Relaxed structures: BaSrTiSnO6

In BaSrTiSnO6, one Ti atom in 4 was replaced by Ni, In or Sb. All runs used one cell of 40 atoms, in which the atoms and the lattice relaxed.

Ni substituting for Ti in BaSrTiSnO6 (I-4), 1 in 4, relaxed in PBEsol (VASP):
{"group": "I-4", "cell": {"a": 7.978, "c": 16.059}, "sites": [["Ba", "8g", 0.2463, 0.2474, 0.3763], ["Ni", "2b", 0, 0, 0.5], ["O", "4e", 0, 0, 0.1211], ["O", "4e", 0, 0, 0.3801], ["O", "4f", 0, 0.5, 0.1274], ["O", "4f", 0, 0.5, 0.6278], ["O", "8g", 0.0173, 0.7549, 0.9973], ["O", "8g", 0.0225, 0.2564, 0.2473], ["O", "8g", 0.0236, 0.2561, 0.7463], ["O", "8g", 0.0244, 0.7611, 0.4966], ["Sn", "4e", 0, 0, 0.249], ["Sn", "4f", 0, 0.5, 0.5002], ["Sr", "8g", 0.2436, 0.2444, 0.6227], ["Ti", "2a", 0, 0, 0], ["Ti", "2c", 0, 0.5, 0.25], ["Ti", "2d", 0, 0.5, 0.75]]}

In substituting for Ti in BaSrTiSnO6 (I-4), 1 in 4, spin-polarized, relaxed in PBEsol (VASP):
{"group": "I-4", "cell": {"a": 8.07, "c": 16.287}, "sites": [["Ba", "8g", 0.2485, 0.2493, 0.3751], ["In", "2b", 0, 0, 0.5], ["O", "4e", 0, 0, 0.1209], ["O", "4e", 0, 0, 0.3698], ["O", "4f", 0, 0.5, 0.1298], ["O", "4f", 0, 0.5, 0.6289], ["O", "8g", 0.0169, 0.2573, 0.751], ["O", "8g", 0.0187, 0.257, 0.2448], ["O", "8g", 0.0362, 0.7584, 0.9954], ["O", "8g", 0.0435, 0.743, 0.4929], ["Sn", "4e", 0, 0, 0.2469], ["Sn", "4f", 0, 0.5, 0.0001], ["Sr", "8g", 0.2494, 0.7505, 0.8727], ["Ti", "2a", 0, 0, 0], ["Ti", "2c", 0, 0.5, 0.25], ["Ti", "2d", 0, 0.5, 0.75]]}

Sb substituting for Ti in BaSrTiSnO6 (I-4), 1 in 4, spin-polarized, relaxed in PBEsol (VASP):
{"group": "I-4", "cell": {"a": 8.06, "c": 16.29}, "sites": [["Ba", "8g", 0.2468, 0.7516, 0.1265], ["O", "4e", 0, 0, 0.1214], ["O", "4e", 0, 0, 0.3742], ["O", "4f", 0, 0.5, 0.129], ["O", "4f", 0, 0.5, 0.6286], ["O", "8g", 0.0195, 0.2566, 0.7493], ["O", "8g", 0.0212, 0.2564, 0.2458], ["O", "8g", 0.0355, 0.7574, 0.9954], ["O", "8g", 0.0441, 0.75, 0.4936], ["Sb", "2b", 0, 0, 0.5], ["Sn", "4e", 0, 0, 0.2482], ["Sn", "4f", 0, 0.5, 0], ["Sr", "8g", 0.2445, 0.7543, 0.871], ["Ti", "2a", 0, 0, 0], ["Ti", "2c", 0, 0.5, 0.25], ["Ti", "2d", 0, 0.5, 0.75]]}
